Relaxed structures: In2Al3P2As3

In In2Al3P2As3 at 2 GPa, every P atom was replaced by N or Sb. Each began in the structure of In2Al3P2As3, and the atoms and the lattice relaxed at 2 GPa within its symmetry.

In2Al3N2As3 (R3m), at 2 GPa, relaxed in r2SCAN:
{"group": "R3m", "cell": {"a": 3.75, "c": 47.175}, "sites": [["Al", "3a", 0, 0, 0.0086], ["Al", "3a", 0, 0, 0.3912], ["Al", "3a", 0, 0, 0.6042], ["As", "3a", 0, 0, 0.5529], ["As", "3a", 0, 0, 0.745], ["As", "3a", 0, 0, 0.9572], ["In", "3a", 0, 0, 0.1921], ["In", "3a", 0, 0, 0.8002], ["N", "3a", 0, 0, 0.147], ["N", "3a", 0, 0, 0.3515]]}

In2Al3N2As3 (R3m), at 2 GPa, relaxed in PBEsol:
{"group": "R3m", "cell": {"a": 3.734, "c": 47.204}, "sites": [["Al", "3a", 0, 0, 0.3959], ["Al", "3a", 0, 0, 0.6089], ["Al", "3a", 0, 0, 0.991], ["As", "3a", 0, 0, 0.0425], ["As", "3a", 0, 0, 0.2548], ["As", "3a", 0, 0, 0.4471], ["In", "3a", 0, 0, 0.1997], ["In", "3a", 0, 0, 0.8082], ["N", "3a", 0, 0, 0.6487], ["N", "3a", 0, 0, 0.8532]]}

In2Al3Sb2As3 (R3m), at 2 GPa, relaxed in r2SCAN:
{"group": "R3m", "cell": {"a": 4.219, "c": 52.022}, "sites": [["Al", "3a", 0, 0, 0.0034], ["Al", "3a", 0, 0, 0.3972], ["Al", "3a", 0, 0, 0.6011], ["As", "3a", 0, 0, 0.0504], ["As", "3a", 0, 0, 0.2546], ["As", "3a", 0, 0, 0.4439], ["In", "3a", 0, 0, 0.2043], ["In", "3a", 0, 0, 0.7948], ["Sb", "3a", 0, 0, 0.6519], ["Sb", "3a", 0, 0, 0.8482]]}

In2Al3Sb2As3 (R3m), at 2 GPa, relaxed in PBEsol:
{"group": "R3m", "cell": {"a": 4.207, "c": 51.81}, "sites": [["Al", "3a", 0, 0, 0.399], ["Al", "3a", 0, 0, 0.6029], ["Al", "3a", 0, 0, 0.9966], ["As", "3a", 0, 0, 0.556], ["As", "3a", 0, 0, 0.7453], ["As", "3a", 0, 0, 0.9494], ["In", "3a", 0, 0, 0.2052], ["In", "3a", 0, 0, 0.7956], ["Sb", "3a", 0, 0, 0.1518], ["Sb", "3a", 0, 0, 0.3481]]}
